Trigonal AgCuCl2 from first principles

The starting structure is that of AgBr (Fm-3m), with Br replaced by Cl and half of the Ag replaced by Cu in one ordered arrangement.

Method
We optimised the atoms and lattice with plane-wave PBEsol in our DFT code, keeping the symmetry. We then ran the hybrid r2SCANh (VASP) on the result. For comparison we relaxed it with the machine-learned potential PET-OMat-S.

Computing times, on virtual CPUs of a shared Intel Xeon (Granite Rapids) server
Method | k-points | One run
PBEsol (our DFT code) | 9×9×9 | 25 s on 1 CPU
r2SCAN (VASP) | 9×9×9 | not given
r2SCANh (VASP) | 5×5×5 | not given
PET-OMat-S | n/a | under 1 s on 1 CPU
One run is the wall time to compute the 4-atom cell from scratch, at fixed geometry with those k-points, plus any analysis of its bands, orbitals and charges, which differs between methods.

A machine-learned potential finds that this structure, once disturbed, distorts and gains at least 93 meV per atom. The r2SCANh k-mesh misses a band edge, which was reached by a step of 0.14 eV along the PBEsol bands.

Structure
The crystal is trigonal (R-3m). Its primitive cell in JSON:
{"lattice_angstrom": [[-3.5812, 0.0, 0.0], [1.7906, -3.1014, 0.0], [1.7906, 1.0338, 6.3889]], "species": ["Cl", "Cl", "Cu", "Ag"], "fractional": [[0.5214, 0.7607, 0.2822], [0.4786, 0.2393, 0.7178], [0.0, 0.5, 0.5], [0.0, 0.0, 0.0]]}

Cu has 6 Cl at 2.49 Å; Ag has 6 Cl at 2.74 Å.

Stability
At 0 K, PBEsol finds it unstable, with imaginary vibration at the zone centre (down to 43i cm⁻¹).

Properties
Method | Band gap (eV) | Formation energy (eV/atom) | Volume per atom (Å³) | Highest TO phonon at Γ (cm⁻¹)
PBEsol | 0.06 | −0.342 | 17.74 | 218
r2SCANh | 1.47 | n/a | n/a | n/a
PET-OMat-S | n/a | −0.457 | 19.13 | 198